Relaxed structures: Si

In pure Si, one Si atom in 32 was replaced by P, Ge or Bi. All runs used one cell of 32 atoms, in which the atoms and the lattice relaxed.

Si (Fd-3m), relaxed in TPSS (VASP):
{"group": "Fd-3m", "origin": 2, "cell": {"a": 5.451}, "sites": [["Si", "8a", 0.125, 0.125, 0.125]]}

Ge substituting for Si in Si (Fd-3m), 1 in 32, relaxed in PBEsol (VASP):
{"group": "I-43m", "cell": {"a": 10.884}, "sites": [["Ge", "2a", 0, 0, 0], ["Si", "6b", 0, 0, 0.5], ["Si", "8c", 0.1268, 0.1268, 0.8732], ["Si", "24g", 0.0001, 0.2505, 0.7495], ["Si", "24g", 0.1247, 0.1247, 0.375]]}

Bi substituting for Si in Si (Fd-3m), 1 in 32, spin-polarized, relaxed in PBEsol (VASP):
{"group": "I-43m", "cell": {"a": 10.944}, "sites": [["Bi", "2a", 0, 0, 0], ["Si", "6b", 0, 0, 0.5], ["Si", "8c", 0.1394, 0.1394, 0.8606], ["Si", "24g", 0.0012, 0.2534, 0.2534], ["Si", "24g", 0.1234, 0.1234, 0.3752]]}

Bi substituting for Si in Si (Fd-3m), 1 in 32, spin-polarized, relaxed in TPSS (VASP):
{"group": "I-43m", "cell": {"a": 10.977}, "sites": [["Bi", "2a", 0, 0, 0], ["Si", "6b", 0, 0, 0.5], ["Si", "8c", 0.1398, 0.1398, 0.8602], ["Si", "24g", 0.0011, 0.2535, 0.2535], ["Si", "24g", 0.1234, 0.1234, 0.3752]]}
